Ti2NbGa2 (P4/mbm)

Ti2NbGa2 was built from Ta2NbGa2 (P4/mbm) by replacing Ta by Ti.

How was it computed?
Structure relaxed by r2SCAN in our DFT code. Relaxed separately: the hybrid HSEsol (our DFT code), PBEsol (our DFT code) and the machine-learned potential PET-OMat-S.

Computing times, on virtual CPUs of a shared AMD EPYC server
Method | k-points | One run
r2SCAN (our DFT code) | 5×5×10 | 62 s on 1 CPU
PBEsol (our DFT code) | 5×5×10 | 28 s on 1 CPU
LAK (VASP) | 5×5×10 | not given
SCAN+rVV10 (VASP) | 5×5×10 | not given
HSEsol (our DFT code) | 5×5×10 | 46 s on 8 CPUs
PET-OMat-S | n/a | under 1 s on 1 CPU
One run is the wall time to compute the 10-atom cell from scratch, at fixed geometry with those k-points, plus any analysis of its bands, orbitals and charges, which differs between methods.

HSEsol tends to make a metal's bands too wide and its moments too large, so a GGA is often nearer to measurement. HSEsol is HSE06's screened hybrid on PBEsol in place of PBE. The density of states is a broadened average over interpolated bands, and can be 20% or more from the value at the Fermi level itself.

Where are the atoms?
{"space_group": "P4/mbm (No. 127)", "abc_angstrom": [7.004, 7.004, 3.332], "angles": [90, 90, 90], "sites": [["Ga", "4h", 0.1251, 0.3749, 0.5], ["Nb", "2b", 0, 0, 0.5], ["Ti", "4g", 0.3233, 0.1767, 0]]}

What does the calculation predict?
Property | Method and value
Formation energy (eV/atom) | r2SCAN gives −0.442, PBEsol gives −0.419, PET-OMat-S gives −0.386
Volume per atom (Å³) | r2SCAN gives 16.34, HSEsol gives 15.83, PBEsol gives 15.99, PET-OMat-S gives 16.66
Bulk modulus (GPa) | r2SCAN gives 140, PBEsol gives 143, PET-OMat-S gives 130
Density of states at E_F (states/eV per atom) | r2SCAN gives 0.92, HSEsol gives 0.69, PBEsol gives 0.97
Shear modulus (GPa) | r2SCAN gives 64, PBEsol gives 66, PET-OMat-S gives 63
Debye temperature from elasticity (K) | r2SCAN gives 405, PBEsol gives 411, PET-OMat-S gives 405
Highest phonon at Γ (cm⁻¹) | PBEsol gives 338, PET-OMat-S gives 325

It has no band gap in r2SCAN, and the states at the Fermi level are mainly Ti d and Nb d. It has none in HSEsol either.

What is known of its stability?
At 0 K, PBEsol finds no imaginary vibration at the zone centre, though PET-OMat-S finds a vibration that is very soft or unstable.